Relaxed structures: Ti2MoAl

In Ti2MoAl, every Al atom was replaced by Ni or Ga. Each began in the structure of Ti2MoAl, and the atoms and the lattice relaxed within its symmetry.

Ti2MoAl (P4/mmm), relaxed in MS2 (VASP):
{"group": "P4/mmm", "cell": {"a": 3.247, "c": 6.069}, "sites": [["Al", "1d", 0.5, 0.5, 0.5], ["Mo", "1c", 0.5, 0.5, 0], ["Ti", "2g", 0, 0, 0.2346]]}

Ti2MoAl (P4/mmm), relaxed in SCAN+rVV10 (VASP):
{"group": "P4/mmm", "cell": {"a": 3.242, "c": 6.068}, "sites": [["Al", "1d", 0.5, 0.5, 0.5], ["Mo", "1c", 0.5, 0.5, 0], ["Ti", "2g", 0, 0, 0.2332]]}

Ti2MoNi (P4/mmm), relaxed in SCAN+rVV10 (VASP):
{"group": "P4/mmm", "cell": {"a": 3.099, "c": 5.995}, "sites": [["Mo", "1c", 0.5, 0.5, 0], ["Ni", "1d", 0.5, 0.5, 0.5], ["Ti", "2g", 0, 0, 0.2533]]}

Ti2MoNi (P4/mmm), relaxed in WC (SIESTA):
{"group": "P4/mmm", "cell": {"a": 3.092, "c": 5.983}, "sites": [["Mo", "1c", 0.5, 0.5, 0], ["Ni", "1d", 0.5, 0.5, 0.5], ["Ti", "2g", 0, 0, 0.2531]]}

Ti2MoGa (P4/mmm), relaxed in PBEsol (VASP):
{"group": "P4/mmm", "cell": {"a": 3.223, "c": 5.905}, "sites": [["Ga", "1d", 0.5, 0.5, 0.5], ["Mo", "1c", 0.5, 0.5, 0], ["Ti", "2g", 0, 0, 0.2409]]}

Ti2MoGa (P4/mmm), relaxed in LDA (Quantum ESPRESSO):
{"group": "P4/mmm", "cell": {"a": 3.194, "c": 5.836}, "sites": [["Ga", "1d", 0.5, 0.5, 0.5], ["Mo", "1c", 0.5, 0.5, 0], ["Ti", "2g", 0, 0, 0.2417]]}

Ti2MoGa (P4/mmm), relaxed in MS2 (VASP):
{"group": "P4/mmm", "cell": {"a": 3.258, "c": 5.892}, "sites": [["Ga", "1d", 0.5, 0.5, 0.5], ["Mo", "1c", 0.5, 0.5, 0], ["Ti", "2g", 0, 0, 0.2418]]}

Ti2MoGa (P4/mmm), relaxed in SCAN+rVV10 (VASP):
{"group": "P4/mmm", "cell": {"a": 3.242, "c": 5.931}, "sites": [["Ga", "1d", 0.5, 0.5, 0.5], ["Mo", "1c", 0.5, 0.5, 0], ["Ti", "2g", 0, 0, 0.2408]]}

Ti2MoGa (P4/mmm), relaxed in WC (SIESTA):
{"group": "P4/mmm", "cell": {"a": 3.23, "c": 5.95}, "sites": [["Ga", "1d", 0.5, 0.5, 0.5], ["Mo", "1c", 0.5, 0.5, 0], ["Ti", "2g", 0, 0, 0.2401]]}

Ti2MoGa (P4/mmm), held on the lattice of Ti2MoAl, relaxed in r2SCAN (VASP):
{"group": "P4/mmm", "cell": {"a": 3.252, "c": 6.078}, "sites": [["Ga", "1d", 0.5, 0.5, 0.5], ["Mo", "1c", 0.5, 0.5, 0], ["Ti", "2g", 0, 0, 0.2391]]}

Ti2MoGa (P4/mmm), held on the lattice of Ti2MoAl, relaxed in PBEsol (VASP):
{"group": "P4/mmm", "cell": {"a": 3.224, "c": 6.031}, "sites": [["Ga", "1d", 0.5, 0.5, 0.5], ["Mo", "1c", 0.5, 0.5, 0], ["Ti", "2g", 0, 0, 0.239]]}

Ti2MoGa (P4/mmm), held on the lattice of Ti2MoAl, relaxed in LDA (Quantum ESPRESSO):
{"group": "P4/mmm", "cell": {"a": 3.195, "c": 5.968}, "sites": [["Ga", "1d", 0.5, 0.5, 0.5], ["Mo", "1c", 0.5, 0.5, 0], ["Ti", "2g", 0, 0, 0.2397]]}

Ti2MoGa (P4/mmm), held on the lattice of Ti2MoAl, relaxed in SCAN+rVV10 (VASP):
{"group": "P4/mmm", "cell": {"a": 3.242, "c": 6.065}, "sites": [["Ga", "1d", 0.5, 0.5, 0.5], ["Mo", "1c", 0.5, 0.5, 0], ["Ti", "2g", 0, 0, 0.2395]]}

Ti2MoGa (P4/mmm), held on the lattice of Ti2MoAl, relaxed in WC (SIESTA):
{"group": "P4/mmm", "cell": {"a": 3.232, "c": 6.063}, "sites": [["Ga", "1d", 0.5, 0.5, 0.5], ["Mo", "1c", 0.5, 0.5, 0], ["Ti", "2g", 0, 0, 0.2382]]}
